Relaxed structures: HfPtSe2Te2

Hydrostatic pressure was applied to HfPtSe2Te2. The atoms and the lattice relaxed at each pressure.

HfPtSe2Te2 (P2/m), unstable to distortion according to a learned potential, relaxed in r2SCAN+D3(BJ):
{"group": "P2/m", "cell": {"a": 6.444, "b": 3.842, "c": 6.839, "beta": 108.65}, "sites": [["Hf", "1a", 0, 0, 0], ["Pt", "1e", 0.5, 0.5, 0], ["Se", "2n", 0.2526, 0.5, 0.229], ["Te", "2m", 0.2727, 0, 0.7401]]}

HfPtSe2Te2 (P2/m), unstable to distortion according to a learned potential, relaxed in PBE+D3(BJ):
{"group": "P2/m", "cell": {"a": 6.216, "b": 3.803, "c": 6.719, "beta": 109.19}, "sites": [["Hf", "1a", 0, 0, 0], ["Pt", "1e", 0.5, 0.5, 0], ["Se", "2n", 0.2551, 0.5, 0.2451], ["Te", "2m", 0.2639, 0, 0.7219]]}

HfPtSe2Te2 (P2/m), at 1 GPa, relaxed in r2SCAN+D3(BJ):
{"group": "P2/m", "cell": {"a": 6.373, "b": 3.824, "c": 6.72, "beta": 109.03}, "sites": [["Hf", "1a", 0, 0, 0], ["Pt", "1e", 0.5, 0.5, 0], ["Se", "2n", 0.2544, 0.5, 0.2356], ["Te", "2m", 0.2696, 0, 0.7328]]}

HfPtSe2Te2 (P2/m), at 1 GPa, relaxed in PBE+D3(BJ):
{"group": "P2/m", "cell": {"a": 6.135, "b": 3.778, "c": 6.654, "beta": 109.17}, "sites": [["Hf", "1a", 0, 0, 0], ["Pt", "1e", 0.5, 0.5, 0], ["Se", "2n", 0.2554, 0.5, 0.2498], ["Te", "2m", 0.2622, 0, 0.7161]]}

HfPtSe2Te2 (P2/m), at 2 GPa, relaxed in r2SCAN+D3(BJ):
{"group": "P2/m", "cell": {"a": 6.305, "b": 3.807, "c": 6.644, "beta": 109.33}, "sites": [["Hf", "1a", 0, 0, 0], ["Pt", "1e", 0.5, 0.5, 0], ["Se", "2n", 0.2559, 0.5, 0.2405], ["Te", "2m", 0.2669, 0, 0.7272]]}

HfPtSe2Te2 (P2/m), at 2 GPa, relaxed in PBE+D3(BJ):
{"group": "P2/m", "cell": {"a": 6.057, "b": 3.753, "c": 6.614, "beta": 109.04}, "sites": [["Hf", "1a", 0, 0, 0], ["Pt", "1e", 0.5, 0.5, 0], ["Se", "2n", 0.2552, 0.5, 0.2534], ["Te", "2m", 0.2609, 0, 0.7115]]}

HfPtSe2Te2 (P2/m), at 4 GPa, relaxed in r2SCAN+D3(BJ):
{"group": "P2/m", "cell": {"a": 6.176, "b": 3.77, "c": 6.552, "beta": 109.42}, "sites": [["Hf", "1a", 0, 0, 0], ["Pt", "1e", 0.5, 0.5, 0], ["Se", "2n", 0.2565, 0.5, 0.2478], ["Te", "2m", 0.2638, 0, 0.7188]]}

HfPtSe2Te2 (P2/m), at 4 GPa, relaxed in PBE+D3(BJ):
{"group": "P2/m", "cell": {"a": 5.912, "b": 3.696, "c": 6.584, "beta": 108.84}, "sites": [["Hf", "1a", 0, 0, 0], ["Pt", "1e", 0.5, 0.5, 0], ["Se", "2n", 0.2555, 0.5, 0.259], ["Te", "2m", 0.2572, 0, 0.7037]]}
